Monoclinic NbAl4 from first principles

This crystal was built from MoAl4 (Cm) by replacing Mo by Nb.

We optimised the atoms and lattice with plane-wave r2SCAN in VASP, keeping the symmetry. For comparison we relaxed it with the machine-learned potential SevenNet-l3i5.

Computing times, on virtual CPUs of a shared Intel Xeon server
Method | k-points | One run
r2SCAN (VASP) | 7×7×7 | not given
r2SCAN (GPAW) | 7×7×7 | 9.8 min on 8 CPUs
SevenNet-l3i5 | n/a | 1.4 s on 1 CPU
One run is the wall time to compute the 15-atom cell from scratch, at fixed geometry with those k-points, plus any analysis of its bands, orbitals and charges, which differs between methods.

The density of states is a broadened average over interpolated bands, and can be 20% or more from the value at the Fermi level itself.

The crystal is monoclinic (Cm). Its primitive cell in extended XYZ format, in Å:
15
Lattice="2.6797 -8.9889 -0.0065 2.6797 8.9889 -0.0065 -0.9347 0 5.219" pbc="T T T"
Al 1.673 0 4.325
Al 4.022 0 2.367
Al 0.209 2.184 3.921
Al 0.209 -2.184 3.921
Al 1.222 4.219 2.214
Al 1.222 -4.219 2.214
Al 4.245 -2.296 1.058
Al 4.245 2.296 1.058
Al 1.556 1.392 1.471
Al 1.556 -1.392 1.471
Al 1.611 4.461 4.885
Al 1.611 -4.461 4.885
Nb 4.304 0 5.069
Nb 2.919 -2.397 3.537
Nb 2.919 2.397 3.537

At 0 K, SevenNet-l3i5 finds no imaginary vibration in a supercell of 30 atoms.

Method | Formation energy (eV/atom) | Volume per atom (Å³) | Bulk modulus (GPa) | Density of states within 0.4 eV of E_F (states/eV per atom)
r2SCAN | −0.208 | 16.75 | n/a | 0.40
SevenNet-l3i5 | −0.290 | 16.97 | 93 | n/a

It has no band gap in r2SCAN, and the states at the Fermi level are mainly Nb d and Al p.